Relaxed structures: SiGe

A uniaxial stress strained SiGe along [11-20]. Positive strain is tensile. Indices refer to the conventional cell of the ordered crystal (R-3m). On the cubic axes of the simpler crystal in which Si and Ge aren't told apart, [11-20] is of the type <110>. The atoms and the rest of the lattice relaxed, so that the only stress is the imposed one.

SiGe (R-3m), -2% uniaxial strain along [11-20], relaxed in PBE (GPAW):
{"group": "C2/m", "cell": {"a": 6.912, "b": 3.892, "c": 6.9, "beta": 109.83}, "sites": [["Ge", "4i", 0.0651, 0.5, 0.692], ["Si", "4i", 0.0614, 0, 0.182]]}

SiGe (R-3m), -1% uniaxial strain along [11-20], relaxed in PBE (GPAW):
{"group": "C2/m", "cell": {"a": 6.895, "b": 3.932, "c": 6.883, "beta": 109.67}, "sites": [["Ge", "4i", 0.0646, 0.5, 0.6924], ["Si", "4i", 0.0611, 0, 0.1823]]}

SiGe (R-3m), +1% uniaxial strain along [11-20], relaxed in PBE (GPAW):
{"group": "C2/m", "cell": {"a": 6.862, "b": 4.011, "c": 6.85, "beta": 109.34}, "sites": [["Ge", "4i", 0.0638, 0.5, 0.6931], ["Si", "4i", 0.0606, 0, 0.1829]]}

SiGe (R-3m), +2% uniaxial strain along [11-20], relaxed in PBE (GPAW):
{"group": "C2/m", "cell": {"a": 6.845, "b": 4.051, "c": 6.833, "beta": 109.17}, "sites": [["Ge", "4i", 0.0634, 0.5, 0.6934], ["Si", "4i", 0.0604, 0, 0.1832]]}

SiGe (R-3m), +2% uniaxial strain along [11-20], other dimensions held, relaxed in PBE (GPAW):
{"group": "C2/m", "cell": {"a": 6.879, "b": 4.051, "c": 6.866, "beta": 109.51}, "sites": [["Ge", "4i", 0.0634, 0.5, 0.6934], ["Si", "4i", 0.0605, 0, 0.1831]]}
